Relaxed structures: PbBr2

Films of PbBr2 with (100) faces were cut to different thicknesses. Each has the bulk's composition, and bare surfaces. The in-plane lattice was held at the bulk's, and all atoms relaxed.

The (100) surface of PbBr2 (P42/mnm), 7.0 Å film, relaxed in PBEsol (GPAW):
6
Lattice="4.5102 0 0 0 7.0477 0 0 0 19.3334" pbc="T T F"
Br 2.255 1.645 6.958
Pb 0 0.207 8.085
Br 2.255 5.196 8.861
Br 0 1.672 10.472
Pb 2.255 3.731 11.249
Br 0 5.169 12.376

The (100) surface of PbBr2 (P42/mnm), 10.6 Å film, relaxed in PBEsol (GPAW):
9
Lattice="4.5102 0 0 0 7.0477 0 0 0 22.8583" pbc="T T F"
Br 2.255 1.512 6.952
Pb 0 0.091 8.12
Br 2.255 5.185 8.968
Br 0 1.727 10.491
Pb 2.255 3.524 11.429
Br 0 5.32 12.368
Br 2.255 1.863 13.891
Pb 0 6.957 14.738
Br 2.255 5.536 15.907

The (100) surface of PbBr2 (P42/mnm), 14.1 Å film, relaxed in PBEsol (GPAW):
12
Lattice="4.5102 0 0 0 7.0477 0 0 0 26.3833" pbc="T T F"
Br 2.255 1.524 6.978
Pb 0 0.149 8.189
Br 2.255 5.178 8.968
Br 0 1.783 10.527
Pb 2.255 3.662 11.428
Br 0 5.323 12.437
Br 2.255 1.799 13.947
Pb 0 0.139 14.955
Br 2.255 5.307 15.856
Br 0 1.654 17.415
Pb 2.255 3.672 18.195
Br 0 5.048 19.406

The (100) surface of PbBr2 (P42/mnm), 17.6 Å film, relaxed in PBEsol (GPAW):
15
Lattice="4.5102 0 0 0 7.0477 0 0 0 29.9083" pbc="T T F"
Br 2.255 1.426 7
Pb 0 0.088 8.251
Br 2.255 5.123 9.033
Br 0 1.795 10.554
Pb 2.255 3.612 11.516
Br 0 5.348 12.45
Br 2.255 1.731 13.966
Pb 0 0 14.954
Br 2.255 5.316 15.943
Br 0 1.7 17.458
Pb 2.255 3.435 18.392
Br 0 5.253 19.355
Br 2.255 1.925 20.876
Pb 0 6.96 21.657
Br 2.255 5.621 22.908
